Crystal record: LaFeIrSi2 (I-4m2)

The starting structure is a calculated one, made by putting other elements into a structure from the Materials Project or the Crystallography Open Database and relaxing it with the learned potential PET-OMat.

r2SCAN: meta-GGA DFT (VASP), gave the structure
PBEsol: plane-wave DFT (VASP), relaxed for itself
MACE-MPA-0: machine-learned potential, relaxed for itself

Computing times, on virtual CPUs of a shared Intel Xeon server
Method | k-points | One run
r2SCAN (VASP) | 9×9×9 | not given
r2SCAN (GPAW) | 9×9×9 | 4.8 min on 2 CPUs
PBEsol (VASP) | 9×9×9 | not given
MS-PBEl (VASP) | 9×9×9 | not given
MACE-MPA-0 | n/a | under 1 s on 1 CPU
PBEsol+DMFT (w2dynamics) | 12×12×12 | not given
One run is the wall time to compute the 5-atom cell from scratch, at fixed geometry with those k-points, plus any analysis of its bands, orbitals and charges, which differs between methods. DMFT's k-points and times are for primitive cells, which can have fewer atoms, and one run covers its bands and all the iterations of its loop.

The properties listed below are for a state with no moment on Fe. The density of states is a broadened average over interpolated bands, and can be 20% or more from the value at the Fermi level itself.

data_LaFeIrSi2
_symmetry_space_group_name_H-M 'I-4m2'
_symmetry_Int_Tables_number 119
_cell_length_a 4.104
_cell_length_b 4.104
_cell_length_c 10.113
_cell_angle_alpha 90
_cell_angle_beta 90
_cell_angle_gamma 90
loop_
_atom_site_label
_atom_site_fract_x
_atom_site_fract_y
_atom_site_fract_z
Si1 0 0 0.3633
Fe1 0 0.5 0.25
La1 0 0 0
Ir1 0.5 0 0.25

Formation energy (eV/atom): r2SCAN gives −0.808, PBEsol gives −0.890, MACE-MPA-0 gives −0.849
Volume per atom (Å³): r2SCAN gives 17.03, PBEsol gives 16.58, MACE-MPA-0 gives 17.05
Bulk modulus (GPa): MACE-MPA-0 gives 133
Density of states at E_F (states/eV per atom): r2SCAN gives 0.49, PBEsol gives 0.55

It has no band gap in r2SCAN. Dynamical mean-field theory (PBEsol+DMFT in w2dynamics; U = 6.6 eV and J = 0.82 eV on Fe d; no 4f states) describes the paramagnet at 600 K. Such results depend on U and J. The paramagnet is a Fermi liquid. It has a mass enhancement of 1.2 and no large unscreened d moment.

At 0 K, MACE-MPA-0 finds no imaginary vibration in a supercell of 40 atoms.